FeTa2VO8 (Imm2)

The starting structure is that of FeTaO4 (Cm), with the Fe on one of its sites replaced by V.

Method
VASP relaxed the atoms and the lattice in PBE+U, with PBE PAW potentials (O, V_pv, Fe_pv, Ta_pv), a 520 eV cutoff, Gaussian smearing of 0.05 eV, U = 3.25 eV on V d, U = 5.3 eV on Fe d and 5×5×5 k-points along the computed cell's own vectors. r2SCAN was run once at that geometry, with no U, from the same starting spins. The spins are collinear and spin–orbit coupling is left out, so no moment has an orbital part. An atom's moment is the part within a sphere round it, so the atoms' moments needn't add up to the cell's. In a test, such moments on V to Ni lay typically 0.2 to 0.4 μB from measured ordered moments. In a test, a search of spin orders like the one below ended with antiparallel spins for three in four known antiferromagnets, and with parallel ones for seven in eight ferromagnets.

Computing times, on virtual CPUs of a shared server
Method | k-points | Work | Runs | Total CPU time
PBE+U (VASP) | 5×5×5 | 1 cell of 12 atoms, relaxed | 7 | 76 min
r2SCAN (VASP) | 5×5×5 | 1 cell of 12 atoms, fixed geometry | 1 | 14 min
A total includes any relaxation, mostly from another method's geometry, and further runs for band edges, spin states, other properties or references, whose cells and meshes can differ.

The PBE+U formation energy is against the pure elements, each relaxed by the same method but with no U on V or Fe. It includes the fitted corrections of Wang et al. (2021) that the Materials Project uses: −0.687 eV for each O, −1.700 eV for each V and −2.256 eV for each Fe. In a test on known compounds, such values lay typically 0.05 eV per atom from measured enthalpies, and over 0.18 in one case of ten. It doesn't show whether the crystal is stable against other compounds.

Results
Net spin moment of the 12-atom cell: PBE+U gives 3.00 μB, r2SCAN gives 3.00 μB
Formation energy: PBE+U gives −2.856 eV/atom
Volume: PBE+U gives 11.49 Å³ per atom

In PBE+U the state given has antiparallel spins that don't cancel, and a gap at the computed k-points. Its spins started with sizes of 3 μB on V and 5 μB on Fe. The crystal was first relaxed from a start with parallel spins, and two other patterns of signs were then tried at that geometry. The lower lay 44 meV per atom of Fe or V below the first state, so it was relaxed in its turn and is the one given. The first had parallel spins, with a net moment of 7.00 μB for this cell. An order that wasn't tried may lie lower. The relaxation kept the symmetry of the atoms and their starting spins. Any distortions of under 0.02 Å were then averaged out. The crystal started in the space group Cm and ended in Imm2. That change may belong to this one state at 0 K, and need not be seen in a sample.

Structure
The crystal is orthorhombic (Imm2). Its 12-atom cell in fractional coordinates:
a, b, c = 5.646, 5.646, 6.158 Å; α, β, γ = 123.05°, 123.05°, 72.73°
O 0.1968 0.1968 0.9517
O 0.6978 0.3022 0.0062
O 0.3022 0.6978 0.0062
O 0.8032 0.8032 0.5581
O 0.1989 0.1989 0.439
O 0.699 0.301 0.4896
O 0.301 0.699 0.4896
O 0.8011 0.8011 0.0412
V 0.5 0.5 0.749
Fe 0 0 0.4997
Ta 0.5 0.5 0.2608
Ta 0 0 0.0088

Spin moments in μB, in the same order of atoms:
PBE+U: 0.08 0.01 0.01 0.08 0.10 0.08 0.08 0.10 −1.84 4.30 0.02 −0.01
r2SCAN: 0.10 0.00 0.00 0.10 0.11 0.09 0.09 0.11 −1.73 4.11 0.02 −0.02